Relaxed structures: LaInAl

The amount of Tl in LaInAl was varied, by putting it in place of one In atom in cells of 24 and 12 atoms. In each cell the atoms and the lattice relaxed.

LaInAl (Pnma), relaxed in r2SCAN+SOC:
{"group": "Pnma", "cell": {"a": 7.639, "b": 4.646, "c": 8.844}, "sites": [["Al", "4c", 0.2021, 0.75, 0.5909], ["In", "4c", 0.1835, 0.25, 0.4157], ["La", "4c", 0.0031, 0.25, 0.8101]]}

LaInAl (Pnma), relaxed in HISS:
{"group": "Pnma", "cell": {"a": 7.64, "b": 4.639, "c": 8.822}, "sites": [["Al", "4c", 0.204, 0.75, 0.5908], ["In", "4c", 0.184, 0.25, 0.4165], ["La", "4c", 0.0033, 0.25, 0.8087]]}

LaInAl (Pnma), relaxed in HSE06:
{"group": "Pnma", "cell": {"a": 7.63, "b": 4.643, "c": 8.847}, "sites": [["Al", "4c", 0.2055, 0.75, 0.5917], ["In", "4c", 0.183, 0.25, 0.4166], ["La", "4c", 0.0036, 0.25, 0.8095]]}

Tl substituting for In in LaInAl (Pnma), 12.5% Tl, relaxed in r2SCAN:
24
Lattice="-7.6399 4.6653 -0.0131 7.6399 4.6653 0.0131 -0.015 -4.6653 -8.8218" pbc="T T T"
Tl -2.425 1.166 -8.088
In 5.218 1.166 -8.074
Al -5.419 1.166 -8.031
Al 2.263 1.166 -8.011
La -0.04 -1.165 -7.128
La -0.04 3.498 -7.128
La -3.841 3.49 -6.112
La 3.799 3.508 -6.098
In -6.24 1.166 -5.171
Al -1.535 1.166 -5.162
In 1.419 1.166 -5.158
Al 6.074 1.166 -5.203
In -1.416 3.51 -3.662
Al -6.093 3.498 -3.629
Al 1.547 3.5 -3.616
In 6.224 3.488 -3.649
La -3.809 1.166 -2.733
La 3.83 1.166 -2.71
La 0.02 1.166 -1.697
La 0.03 5.832 -1.69
Al -2.277 3.484 -0.823
Al 5.363 3.514 -0.81
In -5.236 3.497 -0.745
In 2.404 3.501 -0.732

Tl substituting for In in LaInAl (Pnma), 12.5% Tl, relaxed in PBEsol:
24
Lattice="-7.5191 4.6477 -0.0071 7.5191 4.6477 0.0071 -0.0081 -4.6477 -8.6589" pbc="T T T"
Al -5.335 1.162 -7.875
Tl -2.359 1.162 -7.931
Al 2.225 1.162 -7.864
In 5.166 1.162 -7.924
La -0.03 -1.162 -6.97
La -0.03 3.486 -6.97
La -3.78 3.482 -6.022
La 3.739 3.49 -6.015
In -6.114 1.162 -5.068
Al -1.524 1.162 -5.085
In 1.418 1.162 -5.064
Al 5.973 1.162 -5.116
In -1.413 3.494 -3.596
In 6.106 3.478 -3.589
Al -5.984 3.486 -3.549
Al 1.535 3.485 -3.542
La -3.744 1.162 -2.65
La 3.774 1.162 -2.636
La 0.02 1.162 -1.691
La 0.029 5.81 -1.688
Al -2.229 3.472 -0.806
Al 5.29 3.499 -0.799
In -5.173 3.485 -0.733
In 2.346 3.487 -0.726

Tl substituting for In in LaInAl (Pnma), 12.5% Tl, relaxed in HSE06:
24
Lattice="-7.6307 4.6581 -0.0112 7.6307 4.6581 0.0112 -0.0128 -4.6581 -8.8235" pbc="T T T"
Tl -2.427 1.165 -8.093
In 5.21 1.165 -8.084
Al -5.434 1.165 -8.027
Al 2.241 1.165 -8.008
La -0.04 -1.164 -7.124
La -0.04 3.493 -7.124
La -3.84 3.487 -6.117
La 3.791 3.5 -6.106
In -6.234 1.165 -5.163
Al -1.563 1.165 -5.175
In 1.412 1.165 -5.153
Al 6.045 1.165 -5.21
In -1.408 3.503 -3.67
In 6.223 3.484 -3.659
Al -6.06 3.494 -3.622
Al 1.571 3.494 -3.611
La -3.798 1.165 -2.725
La 3.831 1.165 -2.707
La 0.024 1.165 -1.702
La 0.033 5.823 -1.697
Al -2.251 3.482 -0.825
Al 5.38 3.505 -0.814
In -5.226 3.492 -0.738
In 2.405 3.495 -0.727

Tl substituting for In in LaInAl (Pnma), 25% Tl, relaxed in r2SCAN:
12
Lattice="0 -4.6499 0 -7.6406 0 -0.0296 -0.034 0 -8.8745" pbc="T T T"
Al -5.426 -3.487 -8.08
Tl -2.452 -3.487 -8.143
La -0.067 -1.162 -7.188
La -3.844 -1.162 -6.141
In -6.244 -3.487 -5.231
Al -1.547 -3.487 -5.196
Al -6.104 -1.162 -3.672
In -1.412 -1.162 -3.669
La -3.823 -3.487 -2.774
La -7.609 -3.487 -1.717
Al -2.29 -1.162 -0.856
In -5.23 -1.162 -0.758

Tl substituting for In in LaInAl (Pnma), 25% Tl, relaxed in PBEsol:
12
Lattice="0 -4.6333 0 -7.5226 0 -0.0158 -0.0181 0 -8.7027" pbc="T T T"
Tl -2.377 -3.475 -7.97
Al -5.332 -3.475 -7.914
La -0.044 -1.158 -7.022
La -3.784 -1.158 -6.039
In -6.122 -3.475 -5.111
Al -1.53 -3.475 -5.116
Al -5.994 -1.158 -3.575
In -1.406 -1.158 -3.606
La -3.752 -3.475 -2.685
La -7.492 -3.475 -1.697
Al -2.242 -1.158 -0.831
In -5.168 -1.158 -0.743

Tl substituting for In in LaInAl (Pnma), 25% Tl, relaxed in r2SCAN+SOC:
12
Lattice="0 -4.644 0 -7.6347 0 -0.0364 -0.0419 0 -8.8669" pbc="T T T"
Al -5.415 -3.483 -8.079
Tl -2.453 -3.483 -8.141
La -0.075 -1.161 -7.184
La -3.84 -1.161 -6.142
In -6.241 -3.483 -5.236
Al -1.549 -3.483 -5.191
Al -6.104 -1.161 -3.679
In -1.416 -1.161 -3.663
La -3.825 -3.483 -2.774
La -7.607 -3.483 -1.717
In -5.236 -1.161 -0.763
Al -2.301 -1.161 -0.85

Tl substituting for In in LaInAl (Pnma), 25% Tl, relaxed in HISS:
12
Lattice="0 -4.6394 0 -7.6386 0 -0.0262 -0.0301 0 -8.8488" pbc="T T T"
Al -5.422 -3.48 -8.058
Tl -2.443 -3.48 -8.123
La -0.059 -1.16 -7.159
La -3.845 -1.16 -6.129
In -6.239 -3.48 -5.205
Al -1.562 -3.48 -5.187
Al -6.088 -1.16 -3.658
In -1.411 -1.16 -3.667
La -3.815 -3.48 -2.755
La -7.609 -3.48 -1.715
In -5.235 -1.16 -0.751
Al -2.284 -1.16 -0.843

Tl substituting for In in LaInAl (Pnma), 25% Tl, relaxed in HSE06:
12
Lattice="0 -4.6455 0 -7.6311 0 -0.0245 -0.0281 0 -8.8683" pbc="T T T"
Al -5.432 -3.484 -8.068
Tl -2.448 -3.484 -8.14
La -0.061 -1.161 -7.179
La -3.843 -1.161 -6.138
In -6.238 -3.484 -5.213
Al -1.571 -3.484 -5.205
Al -6.069 -1.161 -3.657
In -1.402 -1.161 -3.677
La -3.808 -3.484 -2.763
La -7.597 -3.484 -1.715
Al -2.266 -1.161 -0.853
In -5.22 -1.161 -0.75
